Relaxed structures: SnSi4C5

One point defect at a time was put into SnSi4C5: Si vacancy (site 2 of 4); C-on-Si antisite (site 3 of 4); Si vacancy (site 4 of 4). The perfect cell has 40 atoms. Its lattice was held, and the atoms relaxed.

A neutral C-on-Si antisite (site 3 of 4) in SnSi4C5 (R3m), 40-atom cell, relaxed in PBEsol (VASP):
{"group": "R3m", "cell": {"a": 6.349, "c": 39.193}, "sites": [["C", "3a", 0, 0, 0.1036], ["C", "3a", 0, 0, 0.3716], ["C", "3a", 0, 0, 0.5], ["C", "3a", 0, 0, 0.6279], ["C", "3a", 0, 0, 0.9028], ["C", "3a", 0, 0, 0.9446], ["C", "9b", 0.0004, 0.5002, 0.1026], ["C", "9b", 0.0037, 0.5019, 0.5011], ["C", "9b", 0.0306, 0.5153, 0.6255], ["C", "9b", 0.1675, 0.3351, 0.2304], ["C", "9b", 0.1678, 0.3356, 0.7069], ["Si", "3a", 0, 0, 0.1523], ["Si", "3a", 0, 0, 0.4196], ["Si", "3a", 0, 0, 0.5479], ["Si", "9b", 0, 0.5, 0.1512], ["Si", "9b", 0.0028, 0.5014, 0.5497], ["Si", "9b", 0.1672, 0.3343, 0.754], ["Si", "9b", 0.1699, 0.3398, 0.2784], ["Sn", "3a", 0, 0, 0.6841], ["Sn", "9b", 0.0048, 0.5024, 0.6821]]}

A neutral Si vacancy (site 4 of 4) in SnSi4C5 (R3m), 40-atom cell, relaxed in PBEsol (VASP):
{"group": "R3m", "cell": {"a": 6.349, "c": 39.193}, "sites": [["C", "3a", 0, 0, 0.1024], ["C", "3a", 0, 0, 0.3739], ["C", "3a", 0, 0, 0.497], ["C", "3a", 0, 0, 0.6254], ["C", "3a", 0, 0, 0.8974], ["C", "9b", 0.0011, 0.5005, 0.4994], ["C", "9b", 0.0021, 0.501, 0.6285], ["C", "9b", 0.0024, 0.5012, 0.3736], ["C", "9b", 0.0578, 0.5289, 0.899], ["C", "9b", 0.1671, 0.3343, 0.4359], ["Si", "3a", 0, 0, 0.1508], ["Si", "3a", 0, 0, 0.4212], ["Si", "3a", 0, 0, 0.9462], ["Si", "9b", 0.0018, 0.5009, 0.4208], ["Si", "9b", 0.0038, 0.5019, 0.1512], ["Si", "9b", 0.0053, 0.5027, 0.5468], ["Si", "9b", 0.0067, 0.5034, 0.946], ["Sn", "3a", 0, 0, 0.6825], ["Sn", "9b", 0.0004, 0.5002, 0.6839]]}
